Relaxed structures: HgS

The amount of Zr in HgS was varied, by putting it in place of one Hg atom in cells of 32, 16 and 8 atoms. In each cell the atoms and the lattice relaxed.

Zr substituting for Hg in HgS (F-43m), 6.25% Zr, relaxed in r2SCAN (VASP):
{"group": "I-43m", "cell": {"a": 11.964}, "sites": [["Hg", "6b", 0, 0, 0.5], ["Hg", "24g", 0.0032, 0.2547, 0.2547], ["S", "8c", 0.1178, 0.1178, 0.8822], ["S", "24g", 0.1247, 0.1247, 0.3744], ["Zr", "2a", 0, 0, 0]]}

Zr substituting for Hg in HgS (F-43m), 6.25% Zr, relaxed in PBEsol (Quantum ESPRESSO):
{"group": "I-43m", "cell": {"a": 11.837}, "sites": [["Hg", "6b", 0, 0, 0.5], ["Hg", "24g", 0.0029, 0.2537, 0.2537], ["S", "8c", 0.1185, 0.1185, 0.8815], ["S", "24g", 0.1248, 0.1248, 0.3747], ["Zr", "2a", 0, 0, 0]]}

Zr substituting for Hg in HgS (F-43m), 12.5% Zr, spin-polarized, relaxed in r2SCAN (VASP):
{"group": "F-43m", "cell": {"a": 12.029}, "sites": [["Hg", "4b", 0, 0, 0.5], ["Hg", "24g", 0.0081, 0.25, 0.75], ["S", "16e", 0.1178, 0.1178, 0.1178], ["S", "16e", 0.1229, 0.1229, 0.6229], ["Zr", "4a", 0, 0, 0]]}

Zr substituting for Hg in HgS (F-43m), 12.5% Zr, spin-polarized, relaxed in PBEsol (Quantum ESPRESSO):
{"group": "F-43m", "cell": {"a": 11.88}, "sites": [["Hg", "4b", 0, 0, 0.5], ["Hg", "24g", 0.0068, 0.25, 0.75], ["S", "16e", 0.1188, 0.1188, 0.1188], ["S", "16e", 0.1231, 0.1231, 0.6231], ["Zr", "4a", 0, 0, 0]]}

Zr substituting for Hg in HgS (F-43m), 25% Zr, relaxed in r2SCAN (VASP) (doubtful):
{"group": "P-43m", "cell": {"a": 6.054}, "sites": [["Hg", "3c", 0, 0.5, 0.5], ["S", "4e", 0.2327, 0.2327, 0.2327], ["Zr", "1a", 0, 0, 0]]}

Zr substituting for Hg in HgS (F-43m), 25% Zr, relaxed in PBEsol (Quantum ESPRESSO):
{"group": "P-43m", "cell": {"a": 5.972}, "sites": [["Hg", "3c", 0, 0.5, 0.5], ["S", "4e", 0.2349, 0.2349, 0.2349], ["Zr", "1a", 0, 0, 0]]}

Zr substituting for Hg in HgS (F-43m), 25% Zr, relaxed in vdW-DF3-opt2 (Quantum ESPRESSO):
{"group": "P-43m", "cell": {"a": 6.05}, "sites": [["Hg", "3c", 0, 0.5, 0.5], ["S", "4e", 0.2326, 0.2326, 0.2326], ["Zr", "1a", 0, 0, 0]]}

Zr substituting for Hg in HgS (F-43m), 25% Zr, relaxed in LDA (ABINIT):
{"group": "P-43m", "cell": {"a": 5.89}, "sites": [["Hg", "3c", 0, 0.5, 0.5], ["S", "4e", 0.237, 0.237, 0.237], ["Zr", "1a", 0, 0, 0]]}

Zr substituting for Hg in HgS (F-43m), 25% Zr, relaxed in rSCAN (GPAW):
{"group": "P-43m", "cell": {"a": 6.051}, "sites": [["Hg", "3c", 0, 0.5, 0.5], ["S", "4e", 0.2322, 0.2322, 0.2322], ["Zr", "1a", 0, 0, 0]]}
